LaInAl (Pnma)

The starting structure is a calculated one from the Alexandria database (agm002329371).

Structure relaxed by r2SCAN in our DFT code. Relaxed separately: PBEsol (our DFT code), the machine-learned potential SevenNet-0 and the hybrid HISS (our DFT code).

Computing times, on virtual CPUs of a shared AMD EPYC server
Method | k-points | One run
r2SCAN (our DFT code) | 5×7×4 | 1.7 min on 1 CPU
r2SCAN (VASP) | 5×7×4 | not given
PBEsol (our DFT code) | 5×7×4 | 64 s on 1 CPU
mBEEF (VASP) | 5×7×4 | not given
r2SCAN+SOC (our DFT code) | 5×7×4 | 1.7 min on 2 CPUs
HISS (our DFT code) | 5×7×4 | 59 s on 8 CPUs
HSE06 (our DFT code) | 5×7×4 | 59 s on 8 CPUs
SevenNet-0 | n/a | under 1 s on 1 CPU
One run is the wall time to compute the 12-atom cell from scratch, at fixed geometry with those k-points, plus any analysis of its bands, orbitals and charges, which differs between methods.

HISS tends to make a metal's bands too wide and its moments too large, so a GGA is often nearer to measurement. HISS is a doubly range-separated hybrid on PBE, with exact exchange only at middle range. The density of states is a broadened average over interpolated bands, and can be 20% or more from the value at the Fermi level itself. The k-mesh alone can make changes of about 3% in the density of states, so its trend here is hardly resolved.

data_LaInAl
_symmetry_space_group_name_H-M 'Pnma'
_symmetry_Int_Tables_number 62
_cell_length_a 7.642
_cell_length_b 4.649
_cell_length_c 8.844
_cell_angle_alpha 90
_cell_angle_beta 90
_cell_angle_gamma 90
loop_
_atom_site_label
_atom_site_fract_x
_atom_site_fract_y
_atom_site_fract_z
Al1 0.2976 0.25 0.0911
In1 0.1834 0.25 0.4157
La1 0.0031 0.25 0.81

Property | r2SCAN | PBEsol | SevenNet-0 | HISS
Formation energy (eV/atom) | −0.565 | −0.491 | −0.511 | n/a
Bulk modulus (GPa) | n/a | 64 | 55 | n/a
Density of states within 0.4 eV of E_F (states/eV per atom) | 0.64 | 0.69 | n/a | 0.54
Shear modulus (GPa) | n/a | 35 | 12 | n/a

At 0 K, PBEsol finds no imaginary vibration at the zone centre.